Relaxed structures: In3NP2

Biaxial strain was applied to In3NP2 in the (0001) plane. Positive strain is tensile. Indices refer to the conventional cell of the ordered crystal (P3m1). On the cubic axes of the simpler crystal in which N and P aren't told apart, (0001) is of the type {111}. The atoms and the rest of the lattice relaxed, so that the only stress is the imposed one.

In3NP2 (P3m1), relaxed in revTPSS (VASP):
{"group": "P3m1", "cell": {"a": 3.967, "c": 9.825}, "sites": [["In", "1a", 0, 0, 0.0268], ["In", "1b", "1/3", "2/3", 0.3041], ["In", "1c", "2/3", "1/3", 0.6647], ["N", "1b", "1/3", "2/3", 0.0817], ["P", "1a", 0, 0, 0.7661], ["P", "1c", "2/3", "1/3", 0.4066]]}

In3NP2 (P3m1), -1.6% biaxial strain in the (0001) plane, relaxed in r2SCAN (VASP):
{"group": "P3m1", "cell": {"a": 3.901, "c": 9.868}, "sites": [["In", "1a", 0, 0, 0.0245], ["In", "1b", "1/3", "2/3", 0.3038], ["In", "1c", "2/3", "1/3", 0.6634], ["N", "1b", "1/3", "2/3", 0.0837], ["P", "1a", 0, 0, 0.7668], ["P", "1c", "2/3", "1/3", 0.4078]]}

In3NP2 (P3m1), -1.6% biaxial strain in the (0001) plane, relaxed in PBEsol (VASP):
{"group": "P3m1", "cell": {"a": 3.879, "c": 9.875}, "sites": [["In", "1a", 0, 0, 0.0258], ["In", "1b", "1/3", "2/3", 0.3021], ["In", "1c", "2/3", "1/3", 0.6627], ["N", "1b", "1/3", "2/3", 0.0832], ["P", "1a", 0, 0, 0.7677], ["P", "1c", "2/3", "1/3", 0.4084]]}

In3NP2 (P3m1), -0.8% biaxial strain in the (0001) plane, relaxed in r2SCAN (VASP):
{"group": "P3m1", "cell": {"a": 3.933, "c": 9.822}, "sites": [["In", "1a", 0, 0, 0.025], ["In", "1b", "1/3", "2/3", 0.3046], ["In", "1c", "2/3", "1/3", 0.6642], ["N", "1b", "1/3", "2/3", 0.0834], ["P", "1a", 0, 0, 0.7658], ["P", "1c", "2/3", "1/3", 0.407]]}

In3NP2 (P3m1), -0.8% biaxial strain in the (0001) plane, relaxed in PBEsol (VASP):
{"group": "P3m1", "cell": {"a": 3.911, "c": 9.814}, "sites": [["In", "1a", 0, 0, 0.0257], ["In", "1b", "1/3", "2/3", 0.3034], ["In", "1c", "2/3", "1/3", 0.6637], ["N", "1b", "1/3", "2/3", 0.0829], ["P", "1a", 0, 0, 0.7666], ["P", "1c", "2/3", "1/3", 0.4075]]}

In3NP2 (P3m1), +0.8% biaxial strain in the (0001) plane, relaxed in r2SCAN (VASP):
{"group": "P3m1", "cell": {"a": 3.997, "c": 9.731}, "sites": [["In", "1a", 0, 0, 0.0258], ["In", "1b", "1/3", "2/3", 0.3061], ["In", "1c", "2/3", "1/3", 0.6658], ["N", "1b", "1/3", "2/3", 0.0828], ["P", "1a", 0, 0, 0.7639], ["P", "1c", "2/3", "1/3", 0.4054]]}

In3NP2 (P3m1), +0.8% biaxial strain in the (0001) plane, relaxed in PBEsol (VASP):
{"group": "P3m1", "cell": {"a": 3.974, "c": 9.708}, "sites": [["In", "1a", 0, 0, 0.0264], ["In", "1b", "1/3", "2/3", 0.3055], ["In", "1c", "2/3", "1/3", 0.6655], ["N", "1b", "1/3", "2/3", 0.0823], ["P", "1a", 0, 0, 0.7645], ["P", "1c", "2/3", "1/3", 0.4058]]}

In3NP2 (P3m1), +1.6% biaxial strain in the (0001) plane, relaxed in r2SCAN (VASP):
{"group": "P3m1", "cell": {"a": 4.028, "c": 9.686}, "sites": [["In", "1a", 0, 0, 0.0262], ["In", "1b", "1/3", "2/3", 0.3069], ["In", "1c", "2/3", "1/3", 0.6666], ["N", "1b", "1/3", "2/3", 0.0826], ["P", "1a", 0, 0, 0.763], ["P", "1c", "2/3", "1/3", 0.4047]]}

In3NP2 (P3m1), +1.6% biaxial strain in the (0001) plane, relaxed in PBEsol (VASP):
{"group": "P3m1", "cell": {"a": 4.005, "c": 9.656}, "sites": [["In", "1a", 0, 0, 0.0267], ["In", "1b", "1/3", "2/3", 0.3065], ["In", "1c", "2/3", "1/3", 0.6664], ["N", "1b", "1/3", "2/3", 0.0821], ["P", "1a", 0, 0, 0.7634], ["P", "1c", "2/3", "1/3", 0.4049]]}

In3NP2 (P3m1), +1.6% biaxial strain in the (0001) plane, relaxed in revTPSS (VASP):
{"group": "P3m1", "cell": {"a": 4.031, "c": 9.717}, "sites": [["In", "1a", 0, 0, 0.0277], ["In", "1b", "1/3", "2/3", 0.306], ["In", "1c", "2/3", "1/3", 0.6665], ["N", "1b", "1/3", "2/3", 0.081], ["P", "1a", 0, 0, 0.764], ["P", "1c", "2/3", "1/3", 0.4048]]}

In3NP2 (P3m1), +1.6% biaxial strain in the (0001) plane, other dimensions held, relaxed in r2SCAN (VASP):
{"group": "P3m1", "cell": {"a": 4.028, "c": 9.776}, "sites": [["In", "1a", 0, 0, 0.0257], ["In", "1b", "1/3", "2/3", 0.3064], ["In", "1c", "2/3", "1/3", 0.666], ["N", "1b", "1/3", "2/3", 0.0835], ["P", "1a", 0, 0, 0.7633], ["P", "1c", "2/3", "1/3", 0.405]]}

In3NP2 (P3m1), +1.6% biaxial strain in the (0001) plane, other dimensions held, relaxed in PBEsol (VASP):
{"group": "P3m1", "cell": {"a": 4.005, "c": 9.764}, "sites": [["In", "1a", 0, 0, 0.0261], ["In", "1b", "1/3", "2/3", 0.3058], ["In", "1c", "2/3", "1/3", 0.6656], ["N", "1b", "1/3", "2/3", 0.0831], ["P", "1a", 0, 0, 0.7639], ["P", "1c", "2/3", "1/3", 0.4055]]}
